Computed properties of Hf3MoC3N (Amm2)

This crystal was derived from Hf3ZrC3N (Amm2; itself made from HfC by substitution) by replacing Zr by Mo.

How was it computed?
VASP relaxed the cell in r2SCAN, with PBE PAW potentials (C, N, Mo_sv, Hf_pv), a 520 eV cutoff, Gaussian smearing of 0.1 eV. That geometry also served for the hybrid HSE06 (VASP). A copy was also relaxed with PBEsol (Quantum ESPRESSO).

Computing times, on virtual CPUs of a shared Intel Xeon server
Method | k-points | One run
r2SCAN (VASP) | 12×8×8 | not given
r2SCAN (GPAW) | 12×8×8 | 7.7 min on 8 CPUs
PBEsol (Quantum ESPRESSO) | 12×8×8 | not given
LAK (VASP) | 12×8×8 | not given
HSE06 (VASP) | 10×6×6 | not given
MN12-SX (VASP) | 10×6×6 | not given
PBEsol+DMFT (w2dynamics) | 12×8×8 | not given
One run is the wall time to compute the 8-atom cell from scratch, at fixed geometry with those k-points, plus any analysis of its bands, orbitals and charges, which differs between methods. HSE06 (VASP) takes its exact exchange from every second k-point along each axis. MN12-SX (VASP) takes its exact exchange from every second k-point along each axis. DMFT's k-points and times are for primitive cells, which can have fewer atoms, and one run covers its bands and all the iterations of its loop.

The formation energy's elemental references include diamond-cubic C. HSE06 tends to make a metal's bands too wide and its moments too large, so a GGA is often nearer to measurement. The density of states is a broadened average over interpolated bands, and can be 20% or more from the value at the Fermi level itself.

Where are the atoms?
{"space_group": "Amm2 (No. 38)", "abc_angstrom": [3.192, 6.397, 9.141], "angles": [90, 90, 90], "sites": [["C", "4e", 0.5, 0.2574, 0.0007], ["C", "2a", 0, 0, 0.7489], ["N", "2a", 0, 0, 0.2463], ["Mo", "2a", 0, 0, 0.5123], ["Hf", "2a", 0, 0, 0.9938], ["Hf", "4e", 0.5, 0.247, 0.2486]]}

What does the calculation predict?
Property | r2SCAN | HSE06 | PBEsol
Formation energy (eV/atom) | −1.114 | n/a | −1.018
Volume per atom (Å³) | 11.67 | n/a | 11.47
Density of states at E_F (states/eV per atom) | 0.33 | 0.25 | 0.34

It has no band gap in r2SCAN, and the states at the Fermi level are mainly Mo d and Hf d. It has none in HSE06 or MN12-SX either. Dynamical mean-field theory (PBEsol+DMFT in w2dynamics; U = 3.7 eV and J = 0.53 eV on Mo d; a static U of 6 eV on N p) describes the paramagnet at 600 K. Such results depend on U and J, and some true Mott insulators stay metals. The paramagnet is a Fermi liquid. It has a mass enhancement of 1.1 and no large unscreened d moment.

What is known of its stability?
At 0 K, the machine-learned potential PET-MAD-S 1.6 finds it unstable, with imaginary vibration in a supercell of 16 atoms (down to 105i cm⁻¹).